Crystal record: PtNi3Ge4 (P4/mmm)

The starting structure is that of PtNi3Al4 (P4/mmm), with Al replaced by Ge.

Structure relaxed by PBEsol in the program Quantum ESPRESSO. Relaxed separately: the machine-learned potential PET-OMat-S and LAK (VASP).

Computing times, on virtual CPUs of a shared server
Method | k-points | One run
PBEsol (Quantum ESPRESSO) | 12×12×3 | 3.4 min on 8 CPUs
LAK (VASP) | 12×12×3 | not given
PET-OMat-S | n/a | under 1 s on 1 CPU
One run is the wall time to compute the 8-atom cell from scratch, at fixed geometry with those k-points, plus any analysis of its bands, orbitals and charges, which differs between methods.

A machine-learned potential finds that this structure, once disturbed, distorts and gains at least 152 meV per atom. The density of states is a broadened average over interpolated bands, and can be 20% or more from the value at the Fermi level itself. The properties listed below are for a state with no moment on Ni.

The crystal is tetragonal (P4/mmm). Its primitive cell in extended XYZ format, in Å:
8
Lattice="2.9831 0 0 0 2.9831 0 0 0 11.9676" pbc="T T T"
Ni 1.492 1.492 3.175
Ni 1.492 1.492 5.984
Ni 1.492 1.492 8.793
Ge 0 0 10.288
Ge 0 0 1.68
Ge 0 0 4.554
Ge 0 0 7.413
Pt 1.492 1.492 0

At 0 K, PET-OMat-S finds almost no stiffness against one strain.

Method | Formation energy (eV/atom) | Volume per atom (Å³) | Density of states at E_F (states/eV per atom)
PBEsol | −0.114 | 13.31 | 0.53
PET-OMat-S | −0.072 | 13.95 | n/a
LAK | 0.121 | 14.03 | 0.51

It has no band gap in PBEsol.